Computed properties of Ba2PdAu3Ga4 (P-4m2)

The starting structure is a calculated one from the Alexandria database (agm004532936).

Method
Our DFT code relaxed the cell in r2SCAN, with our DFT code's soft PAW datasets, plane waves to 500 eV, Gaussian smearing of 0.1 eV. A copy was also relaxed with the hybrid HSE06 (our DFT code), PBEsol (our DFT code) and the machine-learned potential PET-OMat-S.

Computing times, on virtual CPUs of a shared AMD EPYC server
Method | k-points | One run
r2SCAN (our DFT code) | 7×7×3 | 1.7 min on 1 CPU
PBEsol (our DFT code) | 7×7×3 | 48 s on 1 CPU
MS1 (VASP) | 7×7×3 | not given
r2SCAN+SOC (our DFT code) | 7×7×3 | 1.8 min on 2 CPUs
HSE06 (our DFT code) | 7×7×3 | 1.8 min on 6 CPUs
HSE12s (our DFT code) | 7×7×3 | 89 s on 6 CPUs
PET-OMat-S | n/a | 1.1 s on 1 CPU
One run is the wall time to compute the 10-atom cell from scratch, at fixed geometry with those k-points, plus any analysis of its bands, orbitals and charges, which differs between methods.

HSE06 tends to make a metal's bands too wide and its moments too large, so a GGA is often nearer to measurement. The density of states is a broadened average over interpolated bands, and can be 20% or more from the value at the Fermi level itself.

Structure
Tetragonal, P-4m2 (No. 115), with a = 4.610 Å, c = 10.555 Å
Ga 1c (1/2, 1/2, 1/2), 1d (0, 0, 1/2), 2g (1/2, 0, 0.1132)
Pd 1a (0, 0, 0)
Ba 2g (0, 1/2, 0.2484)
Au 1b (1/2, 1/2, 0), 2g (1/2, 0, 0.3713)

Properties
Formation energy (eV/atom): r2SCAN gives −0.658, HSE06 gives −0.639, PBEsol gives −0.626, PET-OMat-S gives −0.605
Volume per atom (Å³): r2SCAN gives 22.43, HSE06 gives 22.67, PBEsol gives 21.73, PET-OMat-S gives 23.22
Bulk modulus (GPa): r2SCAN gives 69, HSE06 gives 64, PBEsol gives 75
Density of states at E_F (states/eV per atom): r2SCAN gives 0.49, HSE06 gives 0.44, PBEsol gives 0.51
Shear modulus (GPa): r2SCAN gives 22
Debye temperature from elasticity (K): r2SCAN gives 181
Highest phonon at Γ (cm⁻¹): HSE06 gives 180, PBEsol gives 186, PET-OMat-S gives 167

It has no band gap in r2SCAN. It has none in HSE06 or HSE12s either.

Stability
At 0 K, HSE06 finds no imaginary vibration at the zone centre, though PET-OMat-S finds it unstable, with imaginary vibration at the zone centre (down to 27i cm⁻¹).